Relaxed structures: FeCoSn2

In FeCoSn2, every Fe atom was replaced by Mn, Ni or Ru. Each began in the structure of FeCoSn2, and the atoms and the lattice relaxed within its symmetry.

RuCoSn2 (P6/mmm), held on the lattice of FeCoSn2, spin-polarized, relaxed in PBEsol (VASP):
{"group": "P6/mmm", "cell": {"a": 5.208, "c": 8.564}, "sites": [["Co", "3f", 0, 0.5, 0], ["Ru", "3g", 0, 0.5, 0.5], ["Sn", "1a", 0, 0, 0], ["Sn", "1b", 0, 0, 0.5], ["Sn", "4h", "1/3", "2/3", 0.2375]]}
